Relaxed structures: BaGaP2O8

One point defect at a time was put into BaGaP2O8: O vacancy (site 2 of 3); P interstitial; Ga interstitial. The perfect cell has 36 atoms. Its lattice was held, and the atoms relaxed.

A neutral O vacancy (site 2 of 3) in BaGaP2O8 (C2/m), 36-atom cell, relaxed in r2SCAN:
35
Lattice="-0.5382 0 7.7595 8.1084 0 -0.0532 -4.0542 7.7565 0.0266" pbc="T T T"
Ba 3.638 7.672 0.002
Ba 0.011 4.971 0.05
O 1.4 2.525 0.805
O -2.566 5.239 0.843
O 1.018 7.296 1.035
O 4.516 1.646 2.216
P 5.048 5.267 2.237
P 0.958 2.528 2.268
P 4.897 0.179 2.367
O 4.037 4.119 2.416
O 4.247 6.574 2.406
O -0.021 1.355 2.485
O 0.148 3.845 2.487
O -0.48 7.286 3.073
O 2.081 2.429 3.277
O -1.978 5.18 3.351
O 1.956 7.703 3.362
Ga 3.898 2.734 3.762
Ga -0.256 0.007 3.898
Ga -0.295 4.81 4.08
O 5.701 2.715 4.346
O 1.524 5.199 4.267
O 1.548 0.015 4.544
P -1.022 7.614 4.583
O 3.715 1.127 5.036
O 3.418 3.88 5.231
O 3.505 6.381 5.234
O -0.67 1.177 5.391
P 2.573 5.169 5.367
O -0.604 6.364 5.357
O -0.446 3.645 5.516
P -1.477 2.471 5.561
O 2.029 5.182 6.802
O 6.018 2.452 6.905
Ba 3.444 2.857 7.678

A neutral O vacancy (site 2 of 3) in BaGaP2O8 (C2/m), 36-atom cell, relaxed in PBEsol:
35
Lattice="-0.5192 0 7.7276 8.1092 0 -0.0331 -4.0546 7.7447 0.0166" pbc="T T T"
Ba 3.603 7.658 -0.01
Ba 0.035 4.962 0.061
O 1.431 2.578 0.784
O -2.52 5.19 0.828
O 1.045 7.262 1.015
O 4.505 1.638 2.192
P 0.967 2.539 2.248
P 5.063 5.253 2.237
P 4.909 0.169 2.357
O -0.012 1.347 2.424
O 4.031 4.109 2.41
O 4.261 6.575 2.362
O 0.132 3.852 2.472
O -0.47 7.246 3.052
O 2.069 2.424 3.288
O -1.998 5.182 3.376
O 1.964 7.697 3.361
Ga 3.9 2.722 3.758
Ga -0.24 0.011 3.858
Ga -0.294 4.803 4.075
O 5.719 2.705 4.325
O 1.534 5.188 4.253
O 1.555 0.014 4.541
P -1.008 7.597 4.567
O 3.734 1.13 5.027
O 3.437 3.868 5.238
O 3.52 6.384 5.226
O -0.641 1.171 5.37
P 2.585 5.164 5.361
O -0.587 6.353 5.364
P -1.476 2.458 5.543
O -0.453 3.65 5.527
O 2.047 5.186 6.808
O 6.009 2.407 6.908
Ba 3.479 2.905 7.677

A neutral P interstitial in BaGaP2O8 (C2/m), 36-atom cell, relaxed in r2SCAN:
37
Lattice="-0.5382 0 7.7595 8.1084 0 -0.0532 -4.0542 7.7565 0.0266" pbc="T T T"
O 5.449 0 0.811
O 1.424 2.609 0.876
O -2.63 5.147 0.903
P 4.982 0 2.215
P 0.883 2.598 2.306
P 4.937 5.159 2.28
O 3.823 1.12 2.433
O 4.071 3.887 2.439
O 4.037 6.422 2.427
P 2.491 0 2.482
O -0.018 1.334 2.454
O 0.017 3.869 2.465
O -0.231 6.637 2.459
O 5.876 0 3.378
O 1.949 2.526 3.395
O -2.105 5.23 3.421
Ga 7.716 0 3.766
O 1.959 0 4.002
Ga 3.766 2.795 3.971
Ga -0.288 4.962 3.997
O 5.628 2.567 4.228
O 1.574 5.189 4.255
O -0.526 1.283 5.222
O 3.528 6.473 5.195
O 3.617 1.287 5.293
O -0.437 6.469 5.32
P 2.83 0 5.431
P -1.479 2.488 5.423
O -0.582 3.762 5.382
O 3.473 3.994 5.355
P 2.575 5.268 5.397
O 1.949 0 6.636
O 6.067 2.431 6.786
O 2.013 5.326 6.813
Ba 7.559 0 7.631
Ba 3.477 2.803 7.689
Ba -0.577 4.953 7.716

A neutral P interstitial in BaGaP2O8 (C2/m), 36-atom cell, relaxed in PBEsol:
37
Lattice="-0.5192 0 7.7276 8.1092 0 -0.0331 -4.0546 7.7447 0.0166" pbc="T T T"
O 5.472 0 0.801
O 1.444 2.603 0.845
O -2.61 5.142 0.861
P 4.988 0 2.208
P 0.899 2.59 2.28
P 4.954 5.155 2.264
O 3.823 1.127 2.418
O -0.009 1.32 2.419
O 0.027 3.868 2.434
O 4.082 3.876 2.418
O 4.045 6.425 2.402
O -0.231 6.617 2.435
P 2.473 0 2.478
O 5.873 0 3.391
O 1.956 2.511 3.387
O -2.098 5.234 3.403
Ga 7.72 0 3.77
O 1.952 0 4.015
Ga 3.779 2.785 3.959
Ga -0.276 4.959 3.976
O 5.646 2.566 4.216
O 1.591 5.179 4.233
O -0.511 1.277 5.218
O 3.544 6.468 5.201
O 3.63 1.294 5.303
O -0.425 6.451 5.32
P 2.835 0 5.441
P -1.473 2.487 5.41
O -0.568 3.766 5.374
O 3.487 3.979 5.357
P 2.582 5.258 5.393
O 1.957 0 6.658
O 6.073 2.431 6.8
O 2.018 5.314 6.817
Ba 7.579 0 7.616
Ba 3.504 2.809 7.667
Ba -0.551 4.936 7.684

A neutral Ga interstitial in BaGaP2O8 (C2/m), 36-atom cell, relaxed in r2SCAN:
37
Lattice="-0.5382 0 7.7595 8.1084 0 -0.0532 -4.0542 7.7565 0.0266" pbc="T T T"
O 5.229 0 0.649
O 1.636 2.965 0.942
O -2.419 4.792 0.968
P 4.824 0 2.095
O 0.548 1.178 2.249
P 1.053 2.714 2.314
P 5.107 5.043 2.288
O -3.506 6.578 2.275
O 3.777 1.171 2.383
O -0.277 6.586 2.41
O 3.956 4.079 2.542
Ga 2.168 0 2.597
O -0.098 3.678 2.569
O 5.989 0 3.041
O 1.971 2.644 3.513
O -2.083 5.113 3.539
Ga 7.742 0 3.743
Ga 3.758 2.74 4.002
Ga -0.297 5.016 4.029
O 5.588 2.543 4.213
O 1.533 5.213 4.24
O 1.634 0 4.346
O -0.547 1.317 5.101
O 3.507 6.44 5.074
O 3.5 1.267 5.366
P -1.495 2.507 5.388
O -0.617 3.777 5.409
O 3.438 3.98 5.382
P 2.559 5.25 5.362
O -0.554 6.49 5.393
P 2.659 0 5.561
O 6.079 2.338 6.751
O 2.025 5.418 6.777
O 1.928 0 6.888
Ba 7.313 0 7.449
Ba 3.558 2.717 7.715
Ba -0.496 5.04 7.741

A neutral Ga interstitial in BaGaP2O8 (C2/m), 36-atom cell, relaxed in PBEsol:
37
Lattice="-0.5192 0 7.7276 8.1092 0 -0.0331 -4.0546 7.7447 0.0166" pbc="T T T"
O 5.243 0 0.63
O 1.664 2.987 0.925
O -2.391 4.757 0.942
P 4.836 0 2.083
O 0.556 1.177 2.209
O -3.499 6.568 2.226
P 1.069 2.719 2.297
P 5.123 5.025 2.28
O 3.785 1.18 2.369
O -0.27 6.565 2.386
O -0.096 3.682 2.547
O 3.958 4.062 2.53
Ga 2.178 0 2.572
O 5.998 0 3.043
O 1.97 2.634 3.518
O -2.085 5.11 3.534
Ga 7.757 0 3.735
Ga 3.764 2.734 4.002
Ga -0.291 5.01 4.018
O 5.6 2.534 4.204
O 1.546 5.21 4.22
O 1.643 0 4.327
O -0.525 1.311 5.088
O 3.529 6.434 5.072
O 3.51 1.273 5.377
P -1.49 2.498 5.375
O -0.615 3.78 5.414
O 3.44 3.965 5.397
P 2.565 5.247 5.359
O -0.545 6.472 5.393
P 2.66 0 5.56
O 6.083 2.311 6.763
O 2.028 5.433 6.779
O 1.913 0 6.885
Ba 7.326 0 7.424
Ba 3.594 2.711 7.702
Ba -0.46 5.033 7.719
